Computed properties of TiYTa2O8 (C2)

This crystal was built from LaYTa2O8 (C2; itself made from LaNbO4 by substitution) by replacing La by Sc, then replacing Sc by Ti.

Our DFT code relaxed the cell in PBE, with our DFT code's soft PAW datasets, plane waves to 420 eV, Gaussian smearing of 0.02 eV. That geometry also served for the hybrid HSE03 (our DFT code) and PBEsol+U (VASP; U = 3 eV on Ti d).

Computing times, on virtual CPUs of a shared Intel Xeon (Granite Rapids) server
Method | k-points | One run
PBE (our DFT code) | 5×5×6 | 2.9 min on 2 CPUs
PBEsol+U (VASP) | 5×5×6 | not given
r2SCAN (our DFT code) | 5×5×6 | 2.4 min on 4 CPUs
HSE03 (our DFT code) | 3×3×4 | 2.5 min on 4 CPUs
One run is the wall time to compute the 12-atom cell from scratch, at fixed geometry with those k-points, plus any analysis of its bands, orbitals and charges, which differs between methods.

The HSE03 k-mesh misses a band edge, which was reached by a step of 0.09 eV along the PBE bands. Bulk TiYTa2O8 was computed with parallel spins. At its relaxed geometry under PBE, the lower of two antiparallel starts ends within 15 meV per magnetic atom, so the true order is left open.

The crystal is monoclinic, C2 (No. 5), with a = 6.832 Å, b = 10.792 Å, c = 4.994 Å, β = 130.5°. Its sites are O 4c (0.252, 0.4701, 0.528), 4c (0.254, 0.5339, 0.016), 4c (0.353, 0.2846, 0.111), 4c (0.172, 0.2080, 0.416); Y 2a (0, 0.3684, 0); Ti 2b (0, 0.6379, 1/2); Ta 2a (0, 0.8994, 0), 2b (0, 0.1010, 1/2). Y has 8 O at 2.28 to 2.46 Å; Ta has 6 O at 1.88 to 2.28 Å; Ti has 8 O at 2.14 to 2.44 Å.

At 0 K, PBE finds no imaginary vibration at the zone centre.

Property | Method and value
Band gap (eV) | PBE gives 0.08, HSE03 gives 2.40, PBEsol+U gives 1.54
Formation energy (eV/atom) | PBE gives −2.962
Spin moment per atom (μB) | PBE gives 0.08, HSE03 gives 0.08, PBEsol+U gives 0.08
Volume per atom (Å³) | PBE gives 11.67
Harmonic-mean electron mass (m_e) | PBEsol+U gives 1.471

The PBE gap is so narrow that the bands may be crossed or inverted.